Crystal record: Ni6CdHg2Pb3 (P-6m2)

This crystal was derived from Ni2CdPb (P-6m2; itself made from NiIn by substitution) by replacing 66.7% of the Cd by Hg in an ordered pattern.

The geometry is from PBE (Quantum ESPRESSO, 45 Ry cutoff) under symmetry constraints. Values from the machine-learned potential PET-OMat-S follow a separate relaxation.

Computing times, on virtual CPUs of a shared server
Method | k-points | One run
PBE (Quantum ESPRESSO) | 6×6×3 | 3.1 min on 8 CPUs
r2SCAN (VASP) | 6×6×3 | not given
PET-OMat-S | n/a | under 1 s on 1 CPU
One run is the wall time to compute the 12-atom cell from scratch, at fixed geometry with those k-points, plus any analysis of its bands, orbitals and charges, which differs between methods.

The density of states is a broadened average over interpolated bands, and can be 20% or more from the value at the Fermi level itself. The properties listed below are for a state with no moment on Ni. The k-mesh alone can make changes of about 3% in the density of states, so its trend here is hardly resolved.

data_Ni6CdHg2Pb3
_symmetry_space_group_name_H-M 'P-6m2'
_symmetry_Int_Tables_number 187
_cell_length_a 5.313
_cell_length_b 5.313
_cell_length_c 9.031
_cell_angle_alpha 90
_cell_angle_beta 90
_cell_angle_gamma 120
loop_
_atom_site_label
_atom_site_fract_x
_atom_site_fract_y
_atom_site_fract_z
Ni1 0.5013 0.0026 0.2499
Hg1 0.6667 0.3333 0
Cd1 0.6667 0.3333 0.5
Hg2 0.3333 0.6667 0.5
Pb1 0.3333 0.6667 0
Pb2 0 0 0.2618

At 0 K, PET-OMat-S finds no imaginary vibration in a supercell of 48 atoms. In PBE it is unstable against its elements.

Property | PBE | PET-OMat-S
Formation energy (eV/atom) | 0.060 | 0.075
Volume per atom (Å³) | 18.40 | 18.26
Bulk modulus (GPa) | n/a | 91
Density of states within 0.4 eV of E_F (states/eV per atom) | 0.58 | n/a

It has no band gap in PBE, and the states at the Fermi level are mainly Ni d.